Relaxed structures from a DFT study of H on Si's site in Si (Fd-3m)

They can include metastable forms and reference structures, such as a clean host or a free molecule. Learned potentials proposed many of the starting structures, and made any amorphous part.

A periodic cell (HSi127, net moment 1 μB), relaxed in r2SCAN:
128
Lattice="10.8887 -10.8887 0 10.8887 0 10.8887 0 -10.8887 10.8887" pbc="T T T"
Si 7.531 -6.171 2.033
Si 4.719 -3.357 2.032
Si 10.39 -8.977 2.072
Si 1.915 -0.491 2.065
Si 11.564 -12.882 3.394
Si 8.89 -10.212 3.399
Si 6.138 -7.49 3.399
Si 3.398 -4.749 3.397
Si 7.475 -3.414 4.739
Si 10.201 -11.576 4.796
Si 7.502 -8.846 4.757
Si 12.959 -8.818 4.811
Si 4.767 -6.12 4.752
Si 10.212 -6.135 4.758
Si 2.043 -3.384 4.755
Si 4.753 -0.676 4.757
Si 11.572 -15.642 6.122
Si 14.288 -12.924 6.127
Si 6.136 -10.206 6.122
Si 11.576 -10.201 6.134
Si 3.407 -7.482 6.117
Si 8.853 -7.489 6.127
Si 6.123 -4.765 6.12
Si 8.843 -12.937 6.152
Si 10.195 -3.428 7.445
Si 7.459 -0.694 7.443
Si 10.211 -14.301 7.499
Si 7.479 -11.567 7.498
Si 12.933 -11.564 7.496
Si 4.763 -8.844 7.479
Si 10.214 -8.844 7.496
Si 15.673 -8.839 7.504
Si 2.045 -6.129 7.481
Si 7.483 -6.128 7.484
Si 12.939 -6.103 7.505
Si 4.76 -3.407 7.483
Si 14.29 -15.658 8.85
Si 17.01 -12.932 8.841
Si 6.121 -7.488 8.849
Si 8.845 -4.766 8.842
Si 11.577 -18.39 8.855
Si 8.854 -15.664 8.867
Si 6.117 -12.924 8.866
Si 11.573 -12.932 8.854
Si 3.394 -10.2 8.851
Si 8.847 -10.205 8.854
Si 14.3 -10.203 8.853
Si 11.575 -7.477 8.854
Si 10.14 -0.745 10.087
Si 10.225 -17.033 10.218
Si 7.488 -14.291 10.211
Si 12.935 -14.293 10.212
Si 4.749 -11.553 10.215
Si 10.21 -11.568 10.21
Si 15.66 -11.567 10.209
Si 18.404 -8.863 10.211
Si 2.079 -8.818 10.212
Si 7.486 -8.842 10.212
Si 12.936 -8.842 10.211
Si 4.771 -6.119 10.211
Si 10.211 -6.116 10.209
Si 15.659 -6.118 10.211
Si 7.488 -3.4 10.201
Si 12.916 -3.372 10.211
H 0.153 -10.723 10.844
Si 8.969 -18.489 11.58
Si 14.301 -18.367 11.574
Si 11.578 -15.658 11.575
Si 6.128 -15.65 11.571
Si 17.022 -15.644 11.563
Si 8.848 -12.93 11.573
Si 14.3 -12.93 11.57
Si 19.735 -12.929 11.556
Si 3.291 -12.807 11.579
Si 6.121 -10.2 11.575
Si 11.572 -10.205 11.57
Si 17.026 -10.209 11.57
Si 8.849 -7.477 11.57
Si 14.297 -7.48 11.573
Si 11.569 -4.75 11.57
Si 12.945 -17.009 12.939
Si 10.214 -14.293 12.927
Si 15.667 -14.284 12.929
Si 7.486 -11.564 12.927
Si 12.936 -11.568 12.926
Si 18.397 -11.56 12.927
Si 4.771 -8.832 12.939
Si 10.21 -8.841 12.926
Si 15.661 -8.846 12.926
Si 7.495 -6.109 12.929
Si 12.932 -6.115 12.926
Si 10.217 -3.378 12.925
Si 14.281 -21.063 14.304
Si 11.602 -18.386 14.305
Si 17.025 -18.36 14.294
Si 8.855 -15.666 14.28
Si 14.305 -15.644 14.294
Si 19.747 -15.634 14.288
Si 6.112 -12.922 14.28
Si 11.575 -12.93 14.289
Si 17.031 -12.921 14.289
Si 8.848 -10.202 14.289
Si 14.298 -10.206 14.288
Si 11.572 -7.479 14.288
Si 10.208 -11.57 15.642
Si 15.664 -11.565 15.647
Si 12.934 -8.843 15.644
Si 10.213 -6.113 15.647
Si 15.664 -17.002 15.659
Si 12.939 -14.287 15.651
Si 18.382 -14.284 15.655
Si 7.492 -8.838 15.651
Si 16.999 -21.089 16.997
Si 19.745 -18.365 17.013
Si 11.577 -15.666 16.997
Si 17.023 -15.644 17.021
Si 8.836 -12.941 16.984
Si 14.3 -12.922 17.013
Si 11.571 -10.207 17.002
Si 14.317 -18.349 17.051
Si 18.384 -17.009 18.379
Si 15.658 -14.282 18.379
Si 12.929 -11.565 18.367
Si 10.212 -8.85 18.367
Si 19.696 -21.11 19.674
Si 11.557 -12.967 19.676
Si 17.038 -18.369 19.757
Si 14.298 -15.627 19.757

A periodic cell (HSi53, charge +1), relaxed in HSE06:
54
Lattice="8.1665 -8.1665 0 8.1665 0 8.1665 0 -8.1665 8.1665" pbc="T T T"
Si 7.373 -6.098 2.141
Si 4.764 -3.402 2.065
Si 2.085 -0.802 2.157
Si 8.794 -10.247 3.432
Si 6.086 -7.534 3.43
Si 3.393 -4.772 3.399
Si 7.467 -8.863 4.789
Si 4.76 -6.113 4.764
Si 10.192 -6.139 4.774
Si 2.053 -3.409 4.766
Si 7.471 -3.394 4.774
Si 4.771 -0.694 4.774
Si 8.848 -12.925 6.116
Si 6.105 -10.228 6.142
Si 11.565 -10.205 6.132
Si 3.41 -7.482 6.113
Si 8.834 -7.498 6.135
Si 6.127 -4.767 6.131
Si 2.089 -6.081 7.435
Si 7.495 -11.571 7.48
Si 10.198 -8.853 7.486
Si 4.763 -8.835 7.479
Si 7.479 -6.133 7.485
Si 12.903 -6.139 7.489
Si 4.76 -3.406 7.476
Si 10.192 -3.428 7.489
Si 7.42 -0.739 7.51
H 9.374 -15.132 8.267
Si 6.126 -12.948 8.813
Si 11.572 -12.927 8.843
Si 3.386 -10.205 8.81
Si 8.841 -10.212 8.853
Si 14.263 -10.234 8.877
Si 6.123 -7.492 8.853
Si 11.552 -7.499 8.858
Si 8.833 -4.779 8.858
Si 10.205 -11.574 10.192
Si 12.894 -8.869 10.214
Si 7.489 -8.845 10.203
Si 4.76 -6.127 10.192
Si 10.197 -6.134 10.208
Si 7.462 -3.437 10.213
Si 11.558 -15.63 11.565
Si 14.27 -12.952 11.589
Si 8.866 -12.947 11.559
Si 6.134 -10.198 11.571
Si 11.546 -10.23 11.588
Si 8.841 -7.492 11.577
Si 12.916 -11.582 12.936
Si 10.206 -8.841 12.931
Si 7.491 -6.128 12.931
Si 14.31 -15.632 14.325
Si 11.556 -12.941 14.296
Si 8.868 -10.184 14.328

A periodic cell (HSi53, net moment 1 μB), relaxed in HSE06:
54
Lattice="8.1665 -8.1665 0 8.1665 0 8.1665 0 -8.1665 8.1665" pbc="T T T"
Si 4.765 -3.401 2.043
Si 7.495 -6.203 2.1
Si 1.964 -0.653 2.098
Si 8.814 -10.22 3.419
Si 6.108 -7.526 3.423
Si 3.398 -4.768 3.393
Si 7.466 -8.871 4.797
Si 4.771 -6.114 4.753
Si 10.205 -6.131 4.791
Si 2.049 -3.397 4.753
Si 7.481 -3.393 4.782
Si 4.77 -0.685 4.78
Si 8.848 -12.918 6.097
Si 11.567 -10.213 6.135
Si 3.419 -7.485 6.095
Si 8.835 -7.498 6.143
Si 6.123 -4.765 6.137
Si 6.1 -10.232 6.155
Si 2.079 -6.092 7.408
Si 7.493 -11.585 7.486
Si 10.201 -8.858 7.493
Si 4.747 -8.841 7.488
Si 7.477 -6.132 7.494
Si 12.925 -6.144 7.492
Si 4.752 -3.414 7.494
Si 10.191 -3.403 7.497
Si 7.492 -0.662 7.56
H 1.167 -7.012 8.168
Si 6.171 -12.994 8.841
Si 11.555 -12.948 8.844
Si 3.338 -10.157 8.848
Si 14.283 -10.216 8.842
Si 8.841 -10.22 8.859
Si 6.113 -7.492 8.859
Si 11.562 -7.5 8.862
Si 8.832 -4.768 8.863
Si 10.197 -11.591 10.206
Si 7.482 -8.851 10.208
Si 12.915 -8.875 10.21
Si 4.743 -6.138 10.209
Si 10.198 -6.134 10.207
Si 7.46 -3.414 10.212
Si 11.549 -15.657 11.585
Si 8.848 -12.957 11.58
Si 14.272 -12.948 11.58
Si 6.125 -10.208 11.578
Si 11.55 -10.229 11.581
Si 8.839 -7.492 11.579
Si 12.916 -11.583 12.937
Si 10.198 -8.855 12.934
Si 7.475 -6.136 12.935
Si 14.308 -15.669 14.327
Si 11.563 -12.933 14.319
Si 8.835 -10.183 14.334

A periodic cell (HSi53, charge -1), relaxed in HSE06:
54
Lattice="8.1665 -8.1665 0 8.1665 0 8.1665 0 -8.1665 8.1665" pbc="T T T"
Si 4.749 -3.416 2.03
Si 7.676 -6.337 2.08
Si 1.839 -0.472 2.068
Si 8.853 -10.173 3.448
Si 3.401 -4.762 3.428
Si 6.146 -7.481 3.458
Si 7.471 -3.439 4.745
Si 4.726 -0.694 4.744
Si 7.466 -8.866 4.832
Si 4.743 -6.133 4.8
Si 10.229 -6.103 4.833
Si 2.029 -3.42 4.798
Si 11.57 -10.221 6.148
Si 6.112 -4.761 6.15
Si 8.907 -12.992 6.198
Si 6.109 -10.228 6.202
Si 8.846 -7.486 6.17
Si 3.347 -7.428 6.192
Si 7.507 -0.653 7.444
Si 7.511 -11.612 7.508
Si 10.212 -8.857 7.516
Si 4.727 -8.823 7.504
Si 7.476 -6.118 7.516
Si 12.957 -6.148 7.504
Si 4.78 -3.384 7.526
Si 10.187 -3.373 7.505
Si 1.896 -6.287 7.687
H 0.404 -7.756 7.891
Si 11.537 -12.966 8.794
Si 14.338 -10.158 8.848
Si 6.237 -13.053 8.88
Si 8.85 -10.229 8.882
Si 3.283 -10.092 8.877
Si 6.106 -7.482 8.881
Si 11.58 -7.492 8.88
Si 8.84 -4.749 8.88
Si 10.236 -11.596 10.214
Si 7.482 -8.851 10.221
Si 12.961 -8.84 10.236
Si 4.743 -6.094 10.215
Si 10.207 -6.124 10.225
Si 7.493 -3.365 10.235
Si 11.533 -15.624 11.581
Si 8.871 -12.972 11.58
Si 14.298 -12.919 11.585
Si 6.107 -10.225 11.566
Si 11.577 -10.207 11.585
Si 8.843 -7.49 11.595
Si 12.937 -11.563 12.954
Si 10.225 -8.838 12.952
Si 7.497 -6.108 12.953
Si 14.267 -15.675 14.256
Si 8.825 -10.229 14.26
Si 11.592 -12.907 14.36

A periodic cell (HSi53, charge -2, net moment 1 μB), relaxed in HSE06:
54
Lattice="8.1665 -8.1665 0 8.1665 0 8.1665 0 -8.1665 8.1665" pbc="T T T"
Si 1.922 -0.662 1.88
Si 4.719 -3.378 2.034
Si 7.453 -6.013 2.083
Si 8.875 -10.24 3.341
Si 6.141 -7.501 3.359
Si 3.395 -4.787 3.404
Si 7.508 -8.878 4.699
Si 4.763 -6.168 4.746
Si 10.202 -6.152 4.708
Si 2.014 -3.451 4.775
Si 7.489 -3.358 4.813
Si 4.766 -0.656 4.778
Si 6.145 -10.242 6.077
Si 11.582 -10.248 6.108
Si 3.365 -7.473 6.133
Si 8.846 -7.511 6.095
Si 6.104 -4.774 6.115
Si 8.901 -13.047 6.176
Si 7.506 -11.61 7.441
Si 4.759 -8.878 7.421
Si 10.217 -3.443 7.43
Si 10.215 -8.873 7.455
Si 7.477 -6.151 7.456
Si 12.968 -6.159 7.454
Si 4.751 -3.436 7.512
Si 1.837 -6.435 7.627
Si 7.795 -0.5 7.697
Si 11.475 -13.05 8.721
Si 14.383 -10.171 8.712
Si 6.084 -12.891 8.84
Si 3.364 -10.207 8.806
Si 8.845 -10.236 8.829
Si 6.107 -7.522 8.821
Si 11.588 -7.51 8.825
Si 8.852 -4.791 8.825
H 8.451 -14.788 9.302
Si 10.226 -11.62 10.149
Si 12.984 -8.89 10.136
Si 4.716 -6.149 10.148
Si 7.482 -8.868 10.19
Si 10.212 -6.157 10.187
Si 7.467 -3.412 10.152
Si 11.513 -15.712 11.487
Si 14.296 -12.987 11.514
Si 11.588 -10.233 11.508
Si 8.836 -12.868 11.61
Si 6.107 -10.205 11.583
Si 8.852 -7.517 11.572
Si 12.945 -11.608 12.869
Si 10.237 -8.889 12.909
Si 7.481 -6.152 12.932
Si 11.59 -12.981 14.248
Si 8.835 -10.16 14.348
Si 14.398 -15.732 14.371

A periodic cell (HSi53, charge -3), relaxed in HSE06:
54
Lattice="8.1665 -8.1665 0 8.1665 0 8.1665 0 -8.1665 8.1665" pbc="T T T"
Si 1.878 -0.506 1.763
Si 4.716 -3.388 2.043
Si 7.427 -6.017 2.068
Si 8.961 -10.178 3.3
Si 6.133 -7.504 3.375
Si 3.394 -4.793 3.426
Si 7.534 -8.886 4.683
Si 10.225 -6.169 4.699
Si 4.745 -6.182 4.782
Si 1.992 -3.451 4.774
Si 7.501 -3.378 4.818
Si 4.764 -0.658 4.775
Si 11.59 -10.267 6.108
Si 6.158 -10.237 6.073
Si 8.851 -7.509 6.094
Si 6.101 -4.777 6.132
Si 8.915 -13.07 6.194
Si 3.343 -7.506 6.174
Si 7.508 -11.622 7.433
Si 4.76 -8.906 7.441
Si 12.96 -6.157 7.439
Si 10.22 -8.882 7.451
Si 7.486 -6.153 7.467
Si 4.751 -3.439 7.54
Si 10.235 -3.411 7.452
Si 1.755 -6.542 7.7
Si 7.808 -0.428 7.666
Si 11.463 -13.094 8.716
Si 14.415 -10.142 8.7
Si 6.07 -12.891 8.84
Si 8.846 -10.245 8.827
Si 6.107 -7.526 8.828
Si 11.585 -7.508 8.823
Si 8.858 -4.774 8.827
Si 3.355 -10.181 8.88
H 8.393 -14.765 9.227
Si 10.231 -11.639 10.141
Si 12.989 -8.888 10.13
Si 7.484 -8.879 10.196
Si 4.718 -6.158 10.167
Si 10.213 -6.153 10.191
Si 7.504 -3.368 10.16
Si 11.519 -15.762 11.483
Si 14.314 -12.966 11.493
Si 11.591 -10.241 11.497
Si 8.842 -12.895 11.6
Si 6.112 -10.222 11.596
Si 8.851 -7.517 11.575
Si 12.955 -11.605 12.865
Si 10.239 -8.901 12.905
Si 7.477 -6.139 12.925
Si 11.581 -12.964 14.249
Si 14.378 -15.737 14.341
Si 8.834 -10.156 14.354

A periodic cell (HSi53, charge +1), relaxed in DD-RSH-CAM:
54
Lattice="8.1665 -8.1665 0 8.1665 0 8.1665 0 -8.1665 8.1665" pbc="T T T"
Si 7.377 -6.101 2.137
Si 4.764 -3.401 2.066
Si 2.081 -0.798 2.153
Si 8.795 -10.246 3.431
Si 6.087 -7.534 3.429
Si 3.393 -4.772 3.398
Si 7.467 -8.863 4.789
Si 4.759 -6.112 4.765
Si 10.193 -6.138 4.773
Si 2.054 -3.409 4.767
Si 7.472 -3.393 4.774
Si 4.772 -0.693 4.775
Si 8.848 -12.927 6.117
Si 6.105 -10.229 6.142
Si 11.565 -10.205 6.132
Si 3.409 -7.483 6.114
Si 8.834 -7.498 6.134
Si 6.127 -4.766 6.131
Si 2.083 -6.088 7.441
Si 7.496 -11.571 7.48
Si 10.198 -8.853 7.485
Si 4.764 -8.835 7.479
Si 7.479 -6.133 7.484
Si 12.903 -6.139 7.489
Si 4.759 -3.407 7.476
Si 10.192 -3.428 7.489
Si 7.426 -0.733 7.515
H 9.365 -15.14 8.272
Si 6.127 -12.948 8.813
Si 11.57 -12.929 8.842
Si 3.386 -10.205 8.81
Si 8.841 -10.212 8.853
Si 14.264 -10.233 8.876
Si 6.123 -7.491 8.853
Si 11.553 -7.499 8.858
Si 8.833 -4.779 8.858
Si 10.206 -11.574 10.192
Si 12.895 -8.869 10.214
Si 7.489 -8.844 10.202
Si 4.76 -6.127 10.192
Si 10.197 -6.134 10.207
Si 7.462 -3.437 10.212
Si 11.558 -15.631 11.564
Si 14.269 -12.951 11.589
Si 8.866 -12.947 11.558
Si 6.135 -10.197 11.571
Si 11.547 -10.23 11.588
Si 8.841 -7.491 11.577
Si 12.916 -11.582 12.936
Si 10.207 -8.84 12.93
Si 7.491 -6.128 12.931
Si 14.312 -15.632 14.326
Si 11.556 -12.942 14.296
Si 8.869 -10.182 14.328

A periodic cell (HSi53, net moment 1 μB), relaxed in DD-RSH-CAM:
54
Lattice="8.1665 -8.1665 0 8.1665 0 8.1665 0 -8.1665 8.1665" pbc="T T T"
Si 4.765 -3.4 2.042
Si 7.503 -6.206 2.088
Si 1.962 -0.654 2.089
Si 8.814 -10.218 3.416
Si 6.111 -7.522 3.418
Si 3.398 -4.768 3.393
Si 7.464 -8.87 4.796
Si 4.771 -6.116 4.753
Si 10.204 -6.13 4.789
Si 2.049 -3.397 4.754
Si 7.484 -3.392 4.783
Si 4.771 -0.682 4.782
Si 8.849 -12.92 6.099
Si 11.569 -10.212 6.136
Si 3.415 -7.482 6.097
Si 8.835 -7.498 6.142
Si 6.123 -4.763 6.136
Si 6.1 -10.232 6.156
Si 2.067 -6.103 7.419
Si 7.493 -11.586 7.486
Si 10.201 -8.858 7.493
Si 4.747 -8.839 7.486
Si 7.476 -6.131 7.493
Si 12.926 -6.145 7.492
Si 4.753 -3.413 7.497
Si 10.189 -3.403 7.494
Si 7.511 -0.646 7.578
H 1.154 -7.022 8.177
Si 6.171 -12.994 8.841
Si 11.551 -12.951 8.841
Si 3.339 -10.159 8.844
Si 14.289 -10.21 8.837
Si 8.841 -10.221 8.859
Si 6.113 -7.492 8.859
Si 11.563 -7.501 8.862
Si 8.832 -4.768 8.862
Si 10.197 -11.593 10.206
Si 7.482 -8.851 10.208
Si 12.917 -8.875 10.209
Si 4.741 -6.137 10.208
Si 10.198 -6.134 10.206
Si 7.458 -3.413 10.21
Si 11.545 -15.658 11.581
Si 8.845 -12.959 11.577
Si 14.272 -12.948 11.58
Si 6.125 -10.207 11.579
Si 11.55 -10.228 11.581
Si 8.84 -7.493 11.579
Si 12.916 -11.583 12.937
Si 10.197 -8.856 12.935
Si 7.475 -6.137 12.936
Si 14.315 -15.672 14.333
Si 11.564 -12.934 14.32
Si 8.831 -10.178 14.338

A periodic cell (HSi53, charge -1), relaxed in DD-RSH-CAM:
54
Lattice="8.1665 -8.1665 0 8.1665 0 8.1665 0 -8.1665 8.1665" pbc="T T T"
Si 4.748 -3.417 2.032
Si 7.672 -6.33 2.069
Si 1.845 -0.475 2.057
Si 8.858 -10.172 3.444
Si 3.4 -4.763 3.429
Si 6.147 -7.477 3.454
Si 7.47 -3.437 4.748
Si 4.727 -0.696 4.747
Si 7.468 -8.865 4.828
Si 4.741 -6.134 4.803
Si 10.228 -6.104 4.83
Si 2.028 -3.422 4.801
Si 11.57 -10.222 6.15
Si 8.906 -12.995 6.202
Si 6.111 -10.226 6.198
Si 8.846 -7.486 6.168
Si 3.344 -7.429 6.196
Si 6.11 -4.761 6.151
Si 7.51 -11.61 7.507
Si 10.212 -8.857 7.515
Si 4.728 -8.824 7.503
Si 7.477 -6.119 7.516
Si 12.956 -6.147 7.503
Si 4.778 -3.386 7.53
Si 10.188 -3.375 7.504
Si 7.513 -0.648 7.453
Si 1.885 -6.297 7.699
H 0.415 -7.745 7.891
Si 11.532 -12.97 8.796
Si 14.339 -10.157 8.848
Si 6.232 -13.048 8.877
Si 8.851 -10.229 8.882
Si 3.288 -10.097 8.875
Si 6.106 -7.482 8.881
Si 11.58 -7.492 8.88
Si 8.84 -4.749 8.88
Si 10.235 -11.595 10.215
Si 7.483 -8.85 10.22
Si 12.962 -8.839 10.236
Si 4.744 -6.095 10.216
Si 10.206 -6.125 10.225
Si 7.495 -3.365 10.235
Si 11.534 -15.628 11.58
Si 8.867 -12.971 11.578
Si 14.298 -12.918 11.585
Si 6.107 -10.225 11.566
Si 11.578 -10.206 11.584
Si 8.843 -7.49 11.595
Si 12.937 -11.563 12.953
Si 10.224 -8.838 12.953
Si 7.496 -6.108 12.953
Si 14.269 -15.676 14.259
Si 8.824 -10.228 14.263
Si 11.592 -12.908 14.357

A periodic cell (HSi53, charge -2, net moment 1 μB), relaxed in DD-RSH-CAM:
54
Lattice="8.1665 -8.1665 0 8.1665 0 8.1665 0 -8.1665 8.1665" pbc="T T T"
Si 1.916 -0.656 1.873
Si 4.72 -3.378 2.035
Si 7.46 -6.017 2.077
Si 8.878 -10.238 3.339
Si 6.143 -7.499 3.356
Si 3.395 -4.787 3.406
Si 7.509 -8.878 4.697
Si 4.763 -6.171 4.747
Si 10.202 -6.153 4.706
Si 2.011 -3.452 4.777
Si 7.49 -3.357 4.815
Si 4.766 -0.654 4.78
Si 6.145 -10.242 6.076
Si 11.583 -10.249 6.108
Si 3.361 -7.471 6.137
Si 8.846 -7.511 6.095
Si 6.102 -4.773 6.115
Si 8.902 -13.05 6.18
Si 7.507 -11.611 7.44
Si 4.759 -8.878 7.42
Si 10.218 -3.443 7.429
Si 10.215 -8.873 7.455
Si 7.476 -6.15 7.456
Si 12.969 -6.16 7.454
Si 4.75 -3.435 7.516
Si 1.827 -6.443 7.636
Si 7.801 -0.49 7.702
Si 11.471 -13.053 8.718
Si 14.387 -10.167 8.707
Si 6.085 -12.892 8.84
Si 3.363 -10.206 8.808
Si 8.845 -10.236 8.83
Si 6.106 -7.522 8.821
Si 11.588 -7.51 8.826
Si 8.851 -4.79 8.825
H 8.455 -14.79 9.295
Si 10.227 -11.621 10.148
Si 12.986 -8.89 10.134
Si 4.713 -6.15 10.147
Si 7.482 -8.868 10.19
Si 10.212 -6.157 10.187
Si 7.467 -3.41 10.151
Si 11.511 -15.716 11.484
Si 14.297 -12.988 11.511
Si 11.588 -10.232 11.507
Si 8.837 -12.868 11.61
Si 6.106 -10.204 11.586
Si 8.852 -7.517 11.574
Si 12.945 -11.608 12.867
Si 10.237 -8.89 12.911
Si 7.481 -6.152 12.933
Si 11.59 -12.982 14.247
Si 14.4 -15.734 14.373
Si 8.834 -10.157 14.352

A periodic cell (HSi53, charge -3), relaxed in DD-RSH-CAM:
54
Lattice="8.1665 -8.1665 0 8.1665 0 8.1665 0 -8.1665 8.1665" pbc="T T T"
Si 1.874 -0.503 1.753
Si 4.716 -3.388 2.045
Si 7.429 -6.015 2.066
Si 8.963 -10.176 3.297
Si 6.134 -7.502 3.374
Si 3.393 -4.794 3.428
Si 7.535 -8.886 4.681
Si 10.225 -6.17 4.697
Si 4.744 -6.184 4.784
Si 1.99 -3.451 4.775
Si 7.5 -3.377 4.82
Si 4.763 -0.656 4.776
Si 11.589 -10.267 6.109
Si 6.159 -10.237 6.07
Si 8.851 -7.509 6.095
Si 6.101 -4.778 6.133
Si 8.915 -13.073 6.199
Si 3.34 -7.508 6.178
Si 7.508 -11.621 7.433
Si 4.761 -8.907 7.44
Si 12.961 -6.157 7.438
Si 10.22 -8.882 7.451
Si 7.485 -6.153 7.468
Si 4.75 -3.438 7.542
Si 10.236 -3.414 7.451
Si 1.748 -6.55 7.707
Si 7.818 -0.425 7.672
Si 11.459 -13.097 8.714
Si 14.417 -10.14 8.698
Si 6.069 -12.889 8.84
Si 8.845 -10.245 8.828
Si 6.107 -7.527 8.828
Si 11.585 -7.507 8.823
Si 8.858 -4.775 8.827
Si 3.356 -10.183 8.879
H 8.397 -14.757 9.222
Si 10.231 -11.639 10.14
Si 12.99 -8.887 10.129
Si 7.484 -8.879 10.196
Si 4.716 -6.158 10.166
Si 10.212 -6.153 10.191
Si 7.504 -3.368 10.159
Si 11.516 -15.763 11.48
Si 14.315 -12.967 11.492
Si 11.591 -10.24 11.495
Si 8.842 -12.894 11.601
Si 6.112 -10.221 11.598
Si 8.85 -7.517 11.577
Si 12.955 -11.605 12.863
Si 10.239 -8.902 12.904
Si 7.477 -6.138 12.926
Si 11.582 -12.966 14.247
Si 14.38 -15.738 14.345
Si 8.835 -10.157 14.356

A periodic cell (HSi53, net moment 1 μB), relaxed in HSE06:
54
Lattice="8.1665 -8.1665 0 8.1665 0 8.1665 0 -8.1665 8.1665" pbc="T T T"
Si 4.763 -3.405 2.043
Si 7.577 -6.165 2.091
Si 2.015 -0.593 2.091
Si 8.849 -10.179 3.415
Si 6.15 -7.48 3.418
Si 3.404 -4.762 3.416
Si 7.489 -8.843 4.791
Si 4.759 -6.124 4.778
Si 10.235 -6.098 4.804
Si 2.042 -3.411 4.781
Si 7.483 -3.41 4.75
Si 4.753 -0.685 4.75
Si 11.574 -10.211 6.132
Si 8.858 -7.475 6.142
Si 6.122 -4.757 6.131
Si 8.859 -12.958 6.167
Si 6.131 -10.206 6.155
Si 3.384 -7.468 6.16
Si 7.451 -0.713 7.412
Si 7.504 -11.571 7.495
Si 4.768 -8.828 7.49
Si 10.22 -8.843 7.491
Si 7.491 -6.111 7.489
Si 12.953 -6.13 7.492
Si 4.77 -3.396 7.499
Si 10.203 -3.379 7.493
Si 2.035 -6.143 7.557
H 0.188 -7.969 8.156
Si 11.573 -12.928 8.85
Si 14.303 -10.194 8.844
Si 3.357 -10.137 8.846
Si 6.196 -12.983 8.851
Si 8.859 -10.204 8.861
Si 6.132 -7.473 8.86
Si 11.581 -7.481 8.858
Si 8.852 -4.751 8.858
Si 10.231 -11.556 10.214
Si 7.494 -8.84 10.209
Si 12.955 -8.832 10.21
Si 4.783 -6.1 10.214
Si 10.215 -6.117 10.208
Si 7.5 -3.376 10.207
Si 11.576 -15.613 11.584
Si 8.883 -12.927 11.584
Si 14.313 -12.907 11.58
Si 6.126 -10.206 11.563
Si 11.59 -10.189 11.58
Si 8.854 -7.479 11.576
Si 12.945 -11.554 12.939
Si 10.219 -8.834 12.934
Si 7.497 -6.117 12.934
Si 14.275 -15.655 14.262
Si 11.596 -12.903 14.331
Si 8.847 -10.222 14.263

A periodic cell (HSi53, net moment 1 μB), relaxed in DD-RSH-CAM:
54
Lattice="8.1665 -8.1665 0 8.1665 0 8.1665 0 -8.1665 8.1665" pbc="T T T"
Si 4.762 -3.405 2.042
Si 7.566 -6.151 2.089
Si 2.024 -0.599 2.088
Si 8.85 -10.18 3.411
Si 6.15 -7.481 3.414
Si 3.403 -4.764 3.413
Si 7.49 -8.842 4.789
Si 4.756 -6.123 4.782
Si 10.23 -6.102 4.796
Si 2.043 -3.413 4.783
Si 7.479 -3.408 4.754
Si 4.756 -0.69 4.753
Si 11.572 -10.209 6.136
Si 8.859 -7.474 6.142
Si 6.125 -4.76 6.136
Si 8.863 -12.961 6.171
Si 6.13 -10.205 6.153
Si 3.379 -7.466 6.167
Si 7.46 -0.702 7.419
Si 7.505 -11.569 7.494
Si 4.768 -8.827 7.491
Si 10.218 -8.841 7.493
Si 7.493 -6.114 7.493
Si 12.947 -6.133 7.486
Si 4.774 -3.392 7.497
Si 10.201 -3.386 7.486
Si 2.017 -6.159 7.578
H 8.374 -16.117 8.177
Si 6.189 -12.98 8.844
Si 11.572 -12.929 8.837
Si 14.31 -10.188 8.841
Si 3.357 -10.144 8.841
Si 8.862 -10.204 8.862
Si 6.131 -7.471 8.862
Si 11.581 -7.48 8.859
Si 8.853 -4.751 8.859
Si 10.236 -11.559 10.21
Si 7.496 -8.838 10.206
Si 12.953 -8.835 10.208
Si 4.777 -6.097 10.209
Si 10.212 -6.121 10.208
Si 7.497 -3.379 10.206
Si 11.583 -15.617 11.585
Si 8.881 -12.92 11.583
Si 14.311 -12.91 11.581
Si 6.129 -10.204 11.559
Si 11.589 -10.19 11.58
Si 8.854 -7.479 11.579
Si 12.945 -11.555 12.937
Si 10.219 -8.835 12.936
Si 7.497 -6.116 12.935
Si 14.279 -15.656 14.264
Si 11.594 -12.906 14.323
Si 8.845 -10.218 14.266

A periodic cell (HSi53, net moment 1 μB), relaxed in r2SCAN with forces of up to 0.11 eV/Å left:
54
Lattice="8.1665 -8.1665 0 8.1665 0 8.1665 0 -8.1665 8.1665" pbc="T T T"
Si 4.763 -3.405 2.048
Si 7.545 -6.137 2.097
Si 2.036 -0.617 2.094
Si 8.85 -10.181 3.412
Si 6.148 -7.481 3.415
Si 3.404 -4.763 3.417
Si 7.491 -8.842 4.789
Si 4.757 -6.124 4.784
Si 10.232 -6.1 4.793
Si 2.044 -3.412 4.785
Si 7.483 -3.411 4.754
Si 4.753 -0.685 4.753
Si 11.576 -10.21 6.134
Si 8.861 -7.472 6.138
Si 6.124 -4.756 6.133
Si 8.857 -12.957 6.166
Si 6.134 -10.202 6.153
Si 3.383 -7.473 6.162
Si 7.453 -0.71 7.411
Si 7.503 -11.569 7.496
Si 4.768 -8.831 7.493
Si 10.219 -8.841 7.491
Si 7.493 -6.112 7.49
Si 12.95 -6.129 7.487
Si 4.774 -3.392 7.502
Si 10.205 -3.383 7.488
Si 2.031 -6.144 7.566
H 0.2 -7.957 8.15
Si 6.182 -12.972 8.847
Si 11.576 -12.925 8.85
Si 3.364 -10.151 8.845
Si 14.31 -10.188 8.845
Si 8.861 -10.202 8.86
Si 6.133 -7.472 8.86
Si 11.582 -7.479 8.856
Si 8.855 -4.751 8.856
Si 10.231 -11.555 10.216
Si 7.495 -8.839 10.209
Si 12.952 -8.833 10.21
Si 4.78 -6.102 10.216
Si 10.214 -6.119 10.209
Si 7.5 -3.38 10.209
Si 11.578 -15.621 11.58
Si 8.877 -12.924 11.579
Si 14.312 -12.911 11.58
Si 6.128 -10.205 11.565
Si 11.588 -10.188 11.579
Si 8.855 -7.479 11.578
Si 12.947 -11.552 12.938
Si 10.216 -8.837 12.938
Si 7.494 -6.119 12.937
Si 14.275 -15.658 14.263
Si 11.594 -12.906 14.321
Si 8.844 -10.222 14.265
